Crystal record: Pb3SnS2Se2 (Cmmm)

The starting structure is that of PbSe (Fm-3m), with 1/4 of the Pb replaced by Sn and 1/2 of the Se replaced by S in one ordered arrangement.

PBEsol: plane-wave DFT (VASP), gave the structure
HSE06: hybrid DFT (VASP), relaxed for itself
PET-OMAD-S: machine-learned potential, relaxed for itself

Computing times, on virtual CPUs of a shared Intel Xeon server
Method | k-points | One run
PBEsol (VASP) | 4×4×6 | 2.1 min on 1 CPU
r2SCAN (VASP) | 4×4×6 | 2.9 min on 4 CPUs
HSE06 (VASP) | 2×2×4 | 3.6 min on 16 CPUs
PET-OMAD-S | n/a | under 1 s on 1 CPU
One run is the wall time to compute the 8-atom cell from scratch, at fixed geometry with those k-points, plus any analysis of its bands, orbitals and charges, which differs between methods. Semilocal runs correct the energies, forces and stresses of HSE06 (VASP) for a coarse k-mesh, and a single run's time leaves them out.

Spin-orbit coupling is left out of the properties listed below, though the crystal holds Pb. The formation energy's elemental references include the S8 molecule. The HSE06 k-mesh is coarse, which can put its gap about 0.1 eV off.

Property | Method and value
Band gap (eV) | PBEsol gives 0.00, HSE06 gives 0.28
Formation energy (eV/atom) | PBEsol gives −0.510, HSE06 gives −0.512, PET-OMAD-S gives −0.509
Volume per atom (Å³) | PBEsol gives 26.54, HSE06 gives 27.78, PET-OMAD-S gives 26.57
Bulk modulus (GPa) | PBEsol gives 57, PET-OMAD-S gives 52
Shear modulus (GPa) | PBEsol gives 31, PET-OMAD-S gives 24
Debye temperature from elasticity (K) | PBEsol gives 226, PET-OMAD-S gives 200

It has no band gap in PBEsol. The hybrid M05 in the program VASP has no result, as it failed a test of convergence.

The polar vibrations of monochalcogenides of Ge, Sn or Pb are sensitive to the pseudopotential, the basis and, with a narrow gap or none, the k-mesh. Under one functional, two programs can differ on them by tens of cm⁻¹, and even on whether the cell is stable, so a difference between methods needn't come from the functional. At 0 K, PBEsol finds it unstable, with imaginary vibration at the zone centre (down to 65i cm⁻¹).

The crystal is orthorhombic (Cmmm). Its primitive cell in fractional coordinates:
a, b, c = 7.312, 7.312, 4.214 Å; α, β, γ = 90°, 90°, 109.54°
S 0.2469 0.7531 0.5
S 0.7531 0.2469 0.5
Se 0.2444 0.2444 0
Se 0.7556 0.7556 0
Sn 0 0 0.5
Pb 0.5 0 0
Pb 0.5 0.5 0.5
Pb 0 0.5 0